Computed properties of Nb5Mo4Cu (P4/mmm)

The starting structure is a calculated one from the Alexandria database (agm006115659).

Structure relaxed by r2SCAN in our DFT code. Relaxed separately: PBEsol (our DFT code) and the machine-learned potential MACE-MPA-0.

Computing times, on virtual CPUs of a shared AMD EPYC server
Method | k-points | One run
r2SCAN (our DFT code) | 11×11×2 | 56 s on 1 CPU
r2SCAN (VASP) | 11×11×2 | not given
PBEsol (our DFT code) | 11×11×2 | 37 s on 1 CPU
r2SCAN+SOC (our DFT code) | 11×11×2 | 70 s on 2 CPUs
HSE06 (our DFT code) | 10×10×2 | 60 s on 6 CPUs
HSE12s (our DFT code) | 10×10×2 | 60 s on 6 CPUs
MACE-MPA-0 | n/a | under 1 s on 1 CPU
One run is the wall time to compute the 10-atom cell from scratch, at fixed geometry with those k-points, plus any analysis of its bands, orbitals and charges, which differs between methods.

The density of states is a broadened average over interpolated bands, and can be 20% or more from the value at the Fermi level itself.

Property | Method and value
Formation energy (eV/atom) | r2SCAN gives −0.067, PBEsol gives −0.061, MACE-MPA-0 gives −0.060
Volume per atom (Å³) | r2SCAN gives 16.36, PBEsol gives 15.99, MACE-MPA-0 gives 16.61
Bulk modulus (GPa) | PBEsol gives 219, MACE-MPA-0 gives 222
Density of states at E_F (states/eV per atom) | r2SCAN gives 0.72, PBEsol gives 0.74
Shear modulus (GPa) | PBEsol gives 80, MACE-MPA-0 gives 65
Debye temperature from elasticity (K) | PBEsol gives 385, MACE-MPA-0 gives 352
Highest phonon at Γ (cm⁻¹) | PBEsol gives 257, MACE-MPA-0 gives 246

It has no band gap in r2SCAN, and the states at the Fermi level are mainly Nb d and Mo d. It has none in HSE06 or HSE12s either.

At 0 K, PBEsol finds no imaginary vibration at the zone centre.

{"space_group": "P4/mmm (No. 123)", "abc_angstrom": [3.234, 3.234, 15.644], "angles": [90, 90, 90], "sites": [["Cu", "1d", 0.5, 0.5, 0.5], ["Nb", "1a", 0, 0, 0], ["Nb", "2g", 0, 0, 0.2054], ["Nb", "2g", 0, 0, 0.4054], ["Mo", "2h", 0.5, 0.5, 0.1023], ["Mo", "2h", 0.5, 0.5, 0.3085]]}